Tetragonal Pb2TiTaO6 from first principles

Pb2TiTaO6 was built from Ca2BiTaO6 (I4/m; itself made from SrTiO3 by substitution) by replacing Bi by Ti, then replacing Ca by Pb.

We optimised the atoms and lattice with plane-wave PBEsol in VASP, keeping the symmetry. For comparison we relaxed it with the machine-learned potential MACE-MPA-0 and PBE (Quantum ESPRESSO).

Computing times, on virtual CPUs of a shared server
Method | k-points | One run
PBEsol (VASP) | 8×8×8 | not given
PBE (Quantum ESPRESSO) | 8×8×8 | 2.2 min on 8 CPUs
r2SCAN (VASP) | 8×8×8 | not given
MACE-MPA-0 | n/a | under 1 s on 1 CPU
One run is the wall time to compute the 10-atom cell from scratch, at fixed geometry with those k-points, plus any analysis of its bands, orbitals and charges, which differs between methods.

The density of states is a broadened average over interpolated bands, and can be 20% or more from the value at the Fermi level itself.

data_Pb2TiTaO6
_symmetry_space_group_name_H-M 'I4/m'
_symmetry_Int_Tables_number 87
_cell_length_a 5.621
_cell_length_b 5.621
_cell_length_c 8.002
_cell_angle_alpha 90
_cell_angle_beta 90
_cell_angle_gamma 90
loop_
_atom_site_label
_atom_site_fract_x
_atom_site_fract_y
_atom_site_fract_z
O1 0.2259 0.2755 0
O2 0 0 0.2506
Pb1 0 0.5 0.25
Ta1 0 0 0
Ti1 0 0 0.5

Property | PBEsol | MACE-MPA-0 | PBE
Formation energy (eV/atom) | −2.305 | −2.355 | n/a
Volume per atom (Å³) | 12.64 | 13.22 | 13.08
Density of states at E_F (states/eV per atom) | 0.29 | n/a | 0.32

It has no band gap in PBEsol, and the states at the Fermi level are mainly Ti d and Ta d.

At 0 K, MACE-MPA-0 finds a vibration that is very soft or unstable. Local-orbital PBE in the program CP2K relaxes the crystal into a higher symmetry, or very nearly so.